Relaxed structures: LiRuIn2

Films of LiRuIn2 with (110) faces were cut to different thicknesses. Each has the bulk's composition, and bare surfaces. The in-plane lattice was held at the bulk's, and all atoms relaxed.

The (110) surface of LiRuIn2 (Fm-3m), 4.5 Å film, relaxed in PBEsol:
8
Lattice="6.4263 0 0 0 4.5441 0 0 0 15.2721" pbc="T T F"
Li 3.213 2.272 6.328
In 1.417 0 6.356
In 5.01 0 6.356
Ru 0 2.272 6.969
Ru 3.213 0 8.303
Li 0 0 8.944
In 1.796 2.272 8.917
In 4.63 2.272 8.917

The (110) surface of LiRuIn2 (Fm-3m), 6.8 Å film, relaxed in PBEsol:
12
Lattice="6.4263 0 0 0 4.5441 0 0 0 17.5441" pbc="T T F"
Li 3.213 2.272 6.382
In 1.524 0 6.45
In 4.902 0 6.45
Ru 0 2.272 6.625
Li 0 0 8.772
Ru 3.213 0 8.772
In 1.622 2.272 8.772
In 4.804 2.272 8.772
Ru 0 2.272 10.919
In 1.524 0 11.094
In 4.902 0 11.094
Li 3.213 2.272 11.162

The (110) surface of LiRuIn2 (Fm-3m), 9.1 Å film, relaxed in PBEsol:
16
Lattice="6.4263 0 0 0 4.5441 0 0 0 19.8162" pbc="T T F"
In 1.493 0 6.402
In 4.933 0 6.402
Li 3.213 2.272 6.445
Ru 0 2.272 6.686
Ru 3.213 0 8.63
Li 0 0 8.763
In 1.599 2.272 8.831
In 4.827 2.272 8.831
In 1.614 0 10.985
In 4.812 0 10.985
Li 3.213 2.272 11.053
Ru 0 2.272 11.187
Ru 3.213 0 13.13
Li 0 0 13.371
In 1.72 2.272 13.414
In 4.706 2.272 13.414

The (110) surface of LiRuIn2 (Fm-3m), 11.4 Å film, relaxed in PBEsol:
20
Lattice="6.4263 0 0 0 4.5441 0 0 0 22.0882" pbc="T T F"
In 1.503 0 6.436
In 4.924 0 6.436
Li 3.213 2.272 6.368
Ru 0 2.272 6.674
Ru 3.213 0 8.725
Li 0 0 8.818
In 1.626 2.272 8.784
In 4.8 2.272 8.784
In 1.634 0 11.044
In 4.793 0 11.044
Ru 0 2.272 11.044
Li 3.213 2.272 11.044
Li 0 0 13.27
In 1.626 2.272 13.304
In 4.8 2.272 13.304
Ru 3.213 0 13.363
Ru 0 2.272 15.414
In 1.503 0 15.652
In 4.924 0 15.652
Li 3.213 2.272 15.721
